Relaxed structures: Au2CuInSn4

Hydrostatic pressure was applied to Au2CuInSn4. The atoms and the lattice relaxed at each pressure.

Au2CuInSn4 (Pmn21), at 0.5 GPa, relaxed in PBEsol (VASP):
{"group": "Pmn2_1", "cell": {"a": 4.427, "b": 10.722, "c": 7.679}, "sites": [["Au", "2a", 0, 0.1307, 0.9914], ["Au", "2a", 0, 0.8742, 0.9891], ["Cu", "2a", 0, 0.6281, 0], ["In", "2a", 0, 0.3825, 0.0231], ["Sn", "2a", 0, 0.2544, 0.3623], ["Sn", "2a", 0, 0.471, 0.6639], ["Sn", "2a", 0, 0.7586, 0.3141], ["Sn", "2a", 0, 0.9949, 0.6562]]}

Au2CuInSn4 (Pmn21), at 1 GPa, relaxed in PBEsol (VASP):
{"group": "Pmn2_1", "cell": {"a": 4.418, "b": 10.705, "c": 7.657}, "sites": [["Au", "2a", 0, 0.1307, 0.9922], ["Au", "2a", 0, 0.8741, 0.9894], ["Cu", "2a", 0, 0.628, 0.999], ["In", "2a", 0, 0.3826, 0.0229], ["Sn", "2a", 0, 0.2543, 0.3617], ["Sn", "2a", 0, 0.4711, 0.6637], ["Sn", "2a", 0, 0.7581, 0.3144], ["Sn", "2a", 0, 0.9952, 0.6567]]}

Au2CuInSn4 (Pmn21), at 1.5 GPa, relaxed in PBEsol (VASP):
{"group": "Pmn2_1", "cell": {"a": 4.41, "b": 10.688, "c": 7.635}, "sites": [["Au", "2a", 0, 0.1308, 0.993], ["Au", "2a", 0, 0.8741, 0.9897], ["Cu", "2a", 0, 0.6279, 0.9981], ["In", "2a", 0, 0.3827, 0.0227], ["Sn", "2a", 0, 0.2541, 0.3613], ["Sn", "2a", 0, 0.4713, 0.6635], ["Sn", "2a", 0, 0.7576, 0.3147], ["Sn", "2a", 0, 0.9955, 0.6571]]}
